Relaxed structures from a DFT study of interstitial Fe in GaAs (F-43m); neutral

They can include metastable forms, forms that only their symmetry keeps from distorting, and reference structures, such as a clean host or a free molecule. Many lattices were held, and may come from another functional.

A supercell with the defect (32 As, 1 Fe and 32 Ga atoms, net moment 2 μB), relaxed in r2SCAN:
65
Lattice="0 11.3437 0 -11.3437 0 0 0 0 11.3437" pbc="T T T"
Ga -2.837 2.844 0.007
Ga -8.483 2.861 0.025
Ga -0.007 5.673 0.007
Ga -8.501 8.508 0.007
Ga -5.671 11.338 0.007
Ga -0.024 11.322 0.024
As -9.926 1.419 1.443
As -4.254 1.419 1.418
As -7.079 4.266 1.43
As -1.422 4.259 1.422
As -9.926 7.091 1.418
As -4.254 7.091 1.418
As -7.086 9.923 1.422
As -1.429 9.916 1.429
Ga -2.839 0.008 2.839
Ga -5.669 2.83 2.84
Ga -0.007 2.844 2.837
Ga -8.515 5.676 2.839
Ga -2.839 5.675 2.838
Ga -11.337 8.506 2.839
Ga -5.67 8.506 2.839
Ga -8.501 11.338 2.837
As -7.091 1.419 4.254
As -1.418 1.419 4.254
As -9.926 4.255 4.254
As -4.254 4.254 4.254
As -7.091 7.091 4.254
As -1.418 7.091 4.254
As -9.926 9.927 4.254
As -4.254 9.928 4.254
Ga -5.669 0.008 5.669
Ga -8.502 2.844 5.671
Ga -2.84 2.83 5.669
Ga -11.337 5.677 5.669
Ga -5.67 5.675 5.67
Ga -8.515 8.506 5.669
Ga -2.839 8.506 5.67
Ga -0.007 11.338 5.671
As -9.926 1.419 7.066
As -4.254 1.419 7.09
As -7.086 4.259 7.086
As -1.43 4.267 7.078
As -9.926 7.091 7.09
As -4.255 7.091 7.091
As -7.08 9.916 7.08
As -1.422 9.923 7.086
Ga -5.671 2.844 8.501
Ga -0.026 2.862 8.483
Ga -8.502 5.673 8.501
Ga -2.84 5.676 8.515
Ga -5.67 8.506 8.515
Ga -0.007 8.508 8.501
Ga -8.485 11.322 8.485
Ga -2.837 11.338 8.501
Fe -9.928 1.425 9.927
As -7.066 1.419 9.926
As -1.443 1.419 9.926
As -9.926 4.278 9.926
As -4.254 4.255 9.926
As -7.091 7.091 9.926
As -1.418 7.091 9.926
As -9.926 9.903 9.926
As -4.254 9.927 9.926
Ga -5.669 5.676 11.337
Ga -2.839 8.506 11.337

A supercell with the defect (108 As, 1 Fe and 108 Ga atoms, net moment 2 μB), relaxed in r2SCAN:
217
Lattice="0 17.0155 0 -17.0155 0 0 0 0 17.0155" pbc="T T T"
Ga -5.672 0 0
Ga -8.508 2.836 0
Ga -2.838 2.844 0.008
Ga -14.156 2.86 0.024
Ga -5.674 5.674 0.001
Ga -0.008 5.674 0.008
Ga -14.179 8.508 0
Ga -8.507 8.509 0
Ga -2.838 8.511 0.001
Ga -11.342 11.341 0.001
Ga -5.672 11.343 0
Ga 0 11.344 0
Ga -14.171 14.177 0.008
Ga -8.505 14.178 0.001
Ga -11.341 17.008 0.008
Ga -0.024 16.992 0.024
As -15.598 1.418 1.444
As -9.922 1.415 1.419
As -4.258 1.42 1.419
As -12.751 4.265 1.429
As -7.091 4.254 1.419
As -1.424 4.259 1.424
As -15.6 7.093 1.419
As -9.925 7.09 1.418
As -4.256 7.091 1.418
As -12.761 9.924 1.419
As -7.09 9.926 1.419
As -1.419 9.927 1.419
As -15.595 12.758 1.419
As -9.924 12.76 1.418
As -4.255 12.761 1.418
As -12.756 15.592 1.424
As -7.089 15.597 1.419
As -1.429 15.586 1.429
Ga -8.505 -0.001 2.838
Ga -2.84 0.007 2.84
Ga -11.339 2.829 2.84
Ga -5.674 2.837 2.838
Ga -0.008 2.844 2.838
Ga -14.187 5.677 2.84
Ga -8.508 5.672 2.836
Ga -2.841 5.677 2.841
Ga -11.343 8.508 2.836
Ga -5.672 8.509 2.837
Ga -0.001 8.511 2.838
Ga -14.179 11.341 2.838
Ga -8.507 11.343 2.837
Ga -2.836 11.344 2.836
Ga -17.008 14.175 2.84
Ga -11.339 14.175 2.841
Ga -5.671 14.18 2.836
Ga -14.171 17.008 2.838
As -12.76 1.415 4.258
As -7.09 1.418 4.256
As -1.419 1.42 4.258
As -15.6 4.255 4.258
As -9.925 4.254 4.255
As -4.256 4.254 4.256
As -12.762 7.09 4.255
As -7.09 7.09 4.254
As -1.418 7.091 4.256
As -15.598 9.926 4.256
As -9.926 9.925 4.254
As -4.254 9.926 4.254
As -12.761 12.76 4.256
As -7.09 12.761 4.254
As -1.418 12.761 4.255
As -15.595 15.596 4.258
As -9.924 15.597 4.256
As -4.255 15.597 4.255
Ga -11.342 -0.001 5.674
Ga -5.672 0 5.672
Ga 0 0 5.672
Ga -14.179 2.836 5.672
Ga -8.507 2.836 5.672
Ga -2.838 2.837 5.674
Ga -11.343 5.672 5.671
Ga -5.672 5.673 5.672
Ga -0.001 5.674 5.674
Ga -14.179 8.509 5.672
Ga -8.508 8.508 5.672
Ga -2.837 8.509 5.672
Ga -11.343 11.343 5.672
Ga -5.672 11.344 5.672
Ga 0 11.343 5.672
Ga -14.179 14.178 5.674
Ga -8.507 14.179 5.672
Ga -2.836 14.18 5.671
As -15.598 1.418 7.09
As -9.924 1.418 7.09
As -4.256 1.418 7.09
As -12.761 4.254 7.089
As -7.09 4.254 7.09
As -1.419 4.254 7.091
As -15.598 7.092 7.09
As -9.926 7.09 7.09
As -4.254 7.09 7.09
As -12.761 9.926 7.09
As -7.09 9.926 7.09
As -1.419 9.926 7.09
As -15.598 12.759 7.09
As -9.926 12.761 7.09
As -4.254 12.761 7.09
As -12.761 15.597 7.091
As -7.09 15.597 7.09
As -1.419 15.597 7.089
Ga -14.179 0 8.508
Ga -8.507 0 8.507
Ga -2.838 -0.001 8.505
Ga -11.342 2.837 8.505
Ga -5.672 2.836 8.507
Ga 0 2.836 8.508
Ga -14.179 5.674 8.505
Ga -8.507 5.673 8.507
Ga -2.836 5.672 8.508
Ga -11.343 8.509 8.507
Ga -5.672 8.508 8.507
Ga 0 8.509 8.507
Ga -14.179 11.343 8.507
Ga -8.508 11.344 8.507
Ga -2.837 11.343 8.507
Ga -11.343 14.18 8.508
Ga -5.672 14.179 8.507
Ga -0.001 14.178 8.505
As -12.76 1.42 9.922
As -7.09 1.418 9.924
As -1.419 1.415 9.922
As -15.595 4.255 9.922
As -9.924 4.254 9.924
As -4.255 4.254 9.925
As -12.761 7.091 9.924
As -7.09 7.09 9.926
As -1.418 7.09 9.925
As -15.598 9.926 9.924
As -9.926 9.926 9.926
As -4.254 9.925 9.926
As -12.762 12.761 9.925
As -7.09 12.761 9.926
As -1.418 12.76 9.924
As -15.6 15.596 9.922
As -9.925 15.597 9.925
As -4.256 15.597 9.924
Ga -11.339 0.007 11.339
Ga -5.674 -0.001 11.342
Ga -14.171 2.844 11.341
Ga -8.505 2.837 11.342
Ga -2.84 2.829 11.339
Ga -17.008 5.677 11.339
Ga -11.339 5.677 11.339
Ga -5.671 5.672 11.343
Ga -14.179 8.511 11.342
Ga -8.507 8.509 11.343
Ga -2.836 8.508 11.343
Ga -11.343 11.344 11.343
Ga -5.672 11.343 11.343
Ga -0.001 11.341 11.342
Ga -14.187 14.175 11.339
Ga -8.508 14.18 11.343
Ga -2.841 14.175 11.339
Ga -0.008 17.008 11.341
As -15.598 1.418 12.736
As -9.922 1.42 12.76
As -4.258 1.415 12.76
As -12.756 4.259 12.756
As -7.089 4.254 12.761
As -1.429 4.265 12.751
As -15.595 7.093 12.76
As -9.924 7.091 12.761
As -4.255 7.09 12.762
As -12.761 9.927 12.761
As -7.09 9.926 12.761
As -1.419 9.924 12.761
As -15.6 12.758 12.76
As -9.925 12.761 12.762
As -4.256 12.76 12.761
As -12.751 15.586 12.751
As -7.091 15.597 12.761
As -1.424 15.592 12.756
Ga -8.508 0 14.179
Ga -11.341 2.844 14.171
Ga -5.672 2.836 14.179
Ga -0.024 2.86 14.156
Ga -14.171 5.674 14.171
Ga -8.505 5.674 14.179
Ga -2.84 5.677 14.187
Ga -11.342 8.511 14.179
Ga -5.672 8.509 14.179
Ga 0 8.508 14.179
Ga -14.179 11.344 14.179
Ga -8.507 11.343 14.179
Ga -2.838 11.341 14.179
Ga -11.339 14.175 14.187
Ga -5.674 14.178 14.179
Ga -0.008 14.177 14.171
Ga -14.156 16.992 14.156
Ga -2.838 17.008 14.171
Fe -15.598 1.418 15.598
As -12.736 1.418 15.598
As -7.09 1.418 15.598
As -1.444 1.418 15.598
As -15.598 4.28 15.598
As -9.922 4.255 15.595
As -4.258 4.255 15.6
As -12.76 7.093 15.595
As -7.09 7.092 15.598
As -1.419 7.093 15.6
As -15.598 9.926 15.598
As -9.924 9.926 15.598
As -4.256 9.926 15.598
As -12.76 12.758 15.6
As -7.09 12.759 15.598
As -1.419 12.758 15.595
As -15.598 15.572 15.598
As -9.922 15.596 15.6
As -4.258 15.596 15.595
Ga -11.339 5.677 17.008
Ga -2.84 14.175 17.008

A supercell with the defect (32 As, 1 Fe and 32 Ga atoms, net moment 2 μB), relaxed in HSE06 with r2SCAN's correction to the forces for the k-mesh:
65
Lattice="0 11.3332 0 -11.3332 0 0 0 0 11.3332" pbc="T T T"
Ga -2.833 2.839 0.006
Ga -8.472 2.861 0.029
Ga -0.006 5.666 0.006
Ga -8.495 8.5 0.006
Ga -5.668 11.327 0.006
Ga -0.029 11.305 0.029
As -9.916 1.417 1.437
As -4.25 1.417 1.415
As -7.069 4.264 1.43
As -1.42 4.254 1.42
As -9.916 7.084 1.415
As -4.25 7.084 1.416
As -7.079 9.913 1.42
As -1.43 9.903 1.43
Ga -2.838 0.007 2.838
Ga -5.663 2.825 2.838
Ga -0.006 2.839 2.833
Ga -8.508 5.67 2.838
Ga -2.836 5.668 2.836
Ga -11.326 8.496 2.838
Ga -5.665 8.498 2.836
Ga -8.495 11.327 2.833
As -7.084 1.417 4.25
As -1.415 1.417 4.25
As -9.916 4.249 4.25
As -4.25 4.25 4.25
As -7.083 7.084 4.25
As -1.416 7.084 4.25
As -9.916 9.918 4.25
As -4.25 9.917 4.25
Ga -5.663 0.007 5.663
Ga -8.495 2.839 5.668
Ga -2.838 2.825 5.663
Ga -11.326 5.67 5.663
Ga -5.665 5.668 5.665
Ga -8.508 8.496 5.663
Ga -2.836 8.498 5.665
Ga -0.006 11.327 5.668
As -9.916 1.417 7.062
As -4.25 1.417 7.084
As -7.079 4.254 7.079
As -1.43 4.264 7.069
As -9.916 7.084 7.084
As -4.25 7.084 7.083
As -7.069 9.903 7.069
As -1.42 9.913 7.079
Ga -5.668 2.839 8.495
Ga -0.029 2.861 8.472
Ga -8.495 5.666 8.495
Ga -2.838 5.67 8.508
Ga -5.663 8.496 8.508
Ga -0.006 8.5 8.495
Ga -8.472 11.305 8.472
Ga -2.833 11.327 8.495
Fe -9.917 1.417 9.917
As -7.062 1.417 9.916
As -1.437 1.417 9.916
As -4.25 4.249 9.916
As -9.916 4.271 9.916
As -7.084 7.084 9.916
As -1.415 7.084 9.916
As -9.916 9.896 9.916
As -4.25 9.918 9.916
Ga -5.663 5.67 11.326
Ga -2.838 8.496 11.326

A supercell with the defect (32 As, 1 Fe and 32 Ga atoms, net moment 2 μB), relaxed in PBEsol with r2SCAN's correction to the forces for the k-mesh:
65
Lattice="0 11.3667 0 -11.3667 0 0 0 0 11.3667" pbc="T T T"
Ga -2.836 2.846 0.005
Ga -8.498 2.869 0.028
Ga -0.005 5.677 0.005
Ga -8.521 8.53 0.005
Ga -0.028 11.339 0.028
Ga -5.689 11.361 0.005
As -9.945 1.421 1.425
As -4.262 1.421 1.416
As -7.09 4.277 1.434
As -1.425 4.268 1.425
As -9.945 7.105 1.416
As -4.262 7.105 1.42
As -7.099 9.941 1.425
As -1.434 9.932 1.434
Ga -2.846 0.009 2.846
Ga -5.68 2.832 2.846
Ga -0.005 2.846 2.836
Ga -8.534 5.687 2.846
Ga -2.845 5.686 2.845
Ga -11.358 8.521 2.846
Ga -5.681 8.522 2.845
Ga -8.521 11.361 2.836
As -7.108 1.421 4.262
As -1.416 1.421 4.262
As -9.945 4.259 4.262
As -4.262 4.262 4.262
As -7.105 7.105 4.262
As -1.42 7.105 4.262
As -4.262 9.947 4.262
As -9.945 9.951 4.262
Ga -5.68 0.009 5.68
Ga -8.521 2.846 5.689
Ga -2.846 2.832 5.68
Ga -11.358 5.687 5.68
Ga -5.681 5.686 5.681
Ga -8.534 8.521 5.68
Ga -2.845 8.522 5.681
Ga -0.005 11.361 5.689
As -9.945 1.421 7.1
As -4.262 1.421 7.108
As -7.099 4.268 7.099
As -1.434 4.277 7.09
As -9.945 7.105 7.108
As -4.262 7.105 7.105
As -7.09 9.932 7.09
As -1.425 9.941 7.099
Ga -5.689 2.846 8.52
Ga -0.028 2.869 8.498
Ga -8.521 5.677 8.52
Ga -2.846 5.687 8.534
Ga -5.68 8.521 8.534
Ga -0.005 8.53 8.52
Ga -8.498 11.339 8.498
Ga -2.836 11.361 8.52
Fe -9.946 1.421 9.946
As -7.1 1.421 9.945
As -1.425 1.421 9.945
As -9.945 4.267 9.945
As -4.262 4.259 9.945
As -7.108 7.105 9.945
As -1.416 7.105 9.945
As -9.945 9.942 9.945
As -4.262 9.951 9.945
Ga -5.68 5.687 11.358
Ga -2.846 8.521 11.358
